Crystal record: HoCrO3 (Pnma)

The starting structure is Materials Project mp-756834.

VASP relaxed the atoms and the lattice in PBE+U, with PBE PAW potentials (O, Cr_pv, Ho_3), a 520 eV cutoff, Gaussian smearing of 0.05 eV, U = 3.7 eV on Cr d and 4×3×4 k-points along the computed cell's own vectors. r2SCAN was run once at that geometry, with no U, from the same starting spins. Its potential for Cr has the 3p shell in the core. The spins are collinear and spin–orbit coupling is left out, so no moment has an orbital part. An atom's moment is the part within a sphere round it, so the atoms' moments needn't add up to the cell's. In a test, such moments on V to Ni lay typically 0.2 to 0.4 μB from measured ordered moments. In a test, a search of spin orders like the one below ended with antiparallel spins for three in four known antiferromagnets, and with parallel ones for seven in eight ferromagnets.

Computing times, on virtual CPUs of a shared Intel Xeon server
Method | k-points | Work | Runs | Total CPU time
PBE+U (VASP) | 4×3×4 | 1 cell of 20 atoms, relaxed | 6 | 94 min
r2SCAN (VASP) | 4×3×4 | 1 cell of 20 atoms, fixed geometry | 1 | 39 min
A total includes any relaxation, mostly from another method's geometry, and further runs for band edges, spin states, other properties or references, whose cells and meshes can differ.

The 4f electrons of Ho are frozen in the core, as in Ho³⁺, so no computed moment includes theirs. By Hund's rules the free ion has 10 μB, from spin and orbit together, and a crystal's field can lower that. The PBE+U formation energy is against the pure elements, each relaxed by the same method but with no U on Cr. It includes the fitted corrections of Wang et al. (2021) that the Materials Project uses: −0.687 eV for each O and −1.999 eV for each Cr. In a test on known compounds, such values lay typically 0.05 eV per atom from measured enthalpies, and over 0.18 in one case of ten. It doesn't show whether the crystal is stable against other compounds.

Net spin moment of the 20-atom cell, without the 4f electrons of Ho: PBE+U gives 0.00 μB, r2SCAN gives 0.00 μB
Formation energy: PBE+U gives −3.233 eV/atom
Volume: PBE+U gives 11.27 Å³ per atom

In PBE+U the state given has antiparallel spins that cancel, and a gap at the computed k-points. Its spins started with sizes of 4 μB on Cr. The crystal was first relaxed from a start with parallel spins, and two other patterns of signs were then tried at that geometry. The lower lay 9 meV per atom of Cr below the first state, so it was relaxed in its turn and is the one given. The first had parallel spins, with a net moment of 12.00 μB for this cell. So small a difference leaves the true order open. The relaxation kept the symmetry of the atoms and their starting spins. Any distortions of under 0.02 Å were then averaged out.

The crystal is orthorhombic (Pnma). Its 20-atom cell in extended XYZ format, in Å:
20
Lattice="5.5906 0 0 0 7.6306 0 0 0 5.2832" pbc="T T T"
O 5.355 1.908 2.033
O 2.56 1.908 0.608
O 0.235 5.723 3.25
O 3.031 5.723 4.675
O 4.491 0.448 4.27
O 1.696 3.367 3.655
O 1.099 4.263 1.014
O 3.895 7.183 1.628
O 1.099 7.183 1.014
O 3.895 4.263 1.628
O 4.491 3.367 4.27
O 1.696 0.448 3.655
Cr 2.795 0 0
Cr 0 3.815 2.642
Cr 2.795 3.815 0
Cr 0 0 2.642
Ho 3.178 1.908 2.746
Ho 0.383 1.908 5.179
Ho 2.412 5.723 2.537
Ho 5.207 5.723 0.104

Spin moments in μB, without the 4f electrons of Ho, in the same order of atoms:
PBE+U: 0.00 0.00 0.00 0.00 0.00 0.00 0.00 0.00 0.00 0.00 0.00 0.00 2.88 2.88 −2.88 −2.88 0.00 0.00 0.00 0.00
r2SCAN: 0.00 0.00 0.00 0.00 0.00 0.00 0.00 0.00 0.00 0.00 0.00 0.00 2.79 2.79 −2.79 −2.79 0.00 0.00 0.00 0.00

The measured lattice constant c is 5.23164 Å (Prado-Gonjal et al., 2013; one of 2 reports), while PBE+U gives 5.283 Å. The measured lattice constant a is 5.50728 Å (Prado-Gonjal et al., 2013; one of 2 reports), while PBE+U gives 5.591 Å. The measured lattice constant b is 7.52026 Å (Prado-Gonjal et al., 2013; one of 2 reports), while PBE+U gives 7.631 Å.